MgSc2Br6 (C2/m)

The starting structure is a calculated one from the Alexandria database (agm005811812).

Method
r2SCAN+D3(BJ): meta-GGA DFT (our DFT code), gave the structure
HSE06+D3(BJ): hybrid DFT (our DFT code), at the r2SCAN+D3(BJ) geometry
rVV10: plane-wave DFT (our DFT code), relaxed for itself

Computing times, on virtual CPUs of a shared AMD EPYC server
Method | k-points | One run
r2SCAN+D3(BJ) (our DFT code) | 8×8×8 | 73 s on 2 CPUs
r2SCAN+D3(BJ) (VASP) | 8×8×8 | not given
rVV10 (our DFT code) | 8×8×8 | 94 s on 1 CPU
r2SCAN (our DFT code) | 8×8×8 | 98 s on 1 CPU
HSE06+D3(BJ) (our DFT code) | 8×8×8 | 56 s on 16 CPUs
One run is the wall time to compute the 9-atom cell from scratch, at fixed geometry with those k-points, plus any analysis of its bands, orbitals and charges, which differs between methods.

The formation energy's elemental references include the Br2 molecule. HSE06+D3(BJ) tends to make a metal's bands too wide and its moments too large, so a GGA is often nearer to measurement. The density of states is a broadened average over interpolated bands, and can be 20% or more from the value at the Fermi level itself. The k-mesh alone can make changes of about 3% in the density of states, so its trend here is hardly resolved.

Structure
The crystal is monoclinic (C2/m). Its primitive cell in extended XYZ format, in Å:
9
Lattice="0 -3.751 0 -7.181 1.8755 -0.6222 -3.7929 1.8755 -9.1574" pbc="T T T"
Mg 0 0 0
Sc -1.371 -1.876 -3.243
Sc -9.603 1.876 -6.536
Br -4.334 -1.876 -6.533
Br -6.64 1.876 -3.246
Br -7.678 0 -6.396
Br -3.296 0 -3.384
Br -1.814 -1.876 -0.466
Br -9.16 1.876 -9.314

Properties
Property | r2SCAN+D3(BJ) | HSE06+D3(BJ) | rVV10
Formation energy (eV/atom) | −1.920 | n/a | −1.793
Volume per atom (Å³) | 26.42 | n/a | 26.85
Bulk modulus (GPa) | n/a | n/a | 25
Density of states at E_F (states/eV per atom) | 0.64 | 0.47 | 0.68
Shear modulus (GPa) | n/a | n/a | 13

It has no band gap in r2SCAN+D3(BJ), and the states at the Fermi level are mainly Sc d. It has none in HSE06+D3(BJ) either. Local-orbital optB88-vdW in the program CP2K has no result, as it failed a test of convergence.

Stability
At 0 K, rVV10 finds no imaginary vibration at the zone centre.